Computed properties of InAuB2C2 (P-3m1)

This crystal was built from LiAgB2C2 (P-3m1; itself made from LiBC by substitution) by replacing Ag by Hg, then replacing Li by In, then replacing Hg by Au.

We optimised the atoms and lattice with plane-wave rVV10 in Quantum ESPRESSO, keeping the symmetry. For comparison we relaxed it with r2SCAN+rVV10 (our DFT code).

Computing times, on virtual CPUs of a shared Intel Xeon (Granite Rapids) server
Method | k-points | One run
rVV10 (Quantum ESPRESSO) | 16×16×4 | 2.2 min on 8 CPUs
r2SCAN+rVV10 (our DFT code) | 16×16×4 | not given
One run is the wall time to compute the 6-atom cell from scratch, at fixed geometry with those k-points, plus any analysis of its bands, orbitals and charges, which differs between methods.

A machine-learned potential finds that this structure, once disturbed, distorts and gains at least 216 meV per atom. The density of states is a broadened average over interpolated bands, and can be 20% or more from the value at the Fermi level itself. The formation energy's elemental references include diamond-cubic C. The geometry comes from the rVV10 functional, which tends to make lattice constants too large, by up to about 3%.

data_InAuB2C2
_symmetry_space_group_name_H-M 'P-3m1'
_symmetry_Int_Tables_number 164
_cell_length_a 2.799
_cell_length_b 2.799
_cell_length_c 11.296
_cell_angle_alpha 90
_cell_angle_beta 90
_cell_angle_gamma 120
loop_
_atom_site_label
_atom_site_fract_x
_atom_site_fract_y
_atom_site_fract_z
In1 0 0 0
B1 0.3333 0.6667 0.2424
C1 0.6667 0.3333 0.2398
Au1 0 0 0.5

Method | Formation energy (eV/atom) | Volume per atom (Å³) | Density of states at E_F (states/eV per atom)
rVV10 | 0.409 | 12.77 | 0.36
r2SCAN+rVV10 | 0.417 | 11.42 | 0.19

It has no band gap in rVV10, and the states at the Fermi level are mainly C p and B p.

In rVV10 it is unstable against its elements.